Relaxed structures: GeSiC2

In GeSiC2, every Ge atom was replaced by Ti or Hf. Each began in the structure of GeSiC2, and the atoms and the lattice relaxed within its symmetry.

HfSiC2 (P-4m2), held on the lattice of GeSiC2, relaxed in PBEsol (Quantum ESPRESSO):
{"group": "P-4m2", "cell": {"a": 3.155, "c": 4.452}, "sites": [["C", "2g", 0, 0.5, 0.2909], ["Hf", "1b", 0.5, 0.5, 0], ["Si", "1d", 0, 0, 0.5]]}

HfSiC2 (P-4m2), held on the lattice of GeSiC2, relaxed in PBE (VASP):
{"group": "P-4m2", "cell": {"a": 3.177, "c": 4.485}, "sites": [["C", "2g", 0, 0.5, 0.2909], ["Hf", "1b", 0.5, 0.5, 0], ["Si", "1d", 0, 0, 0.5]]}
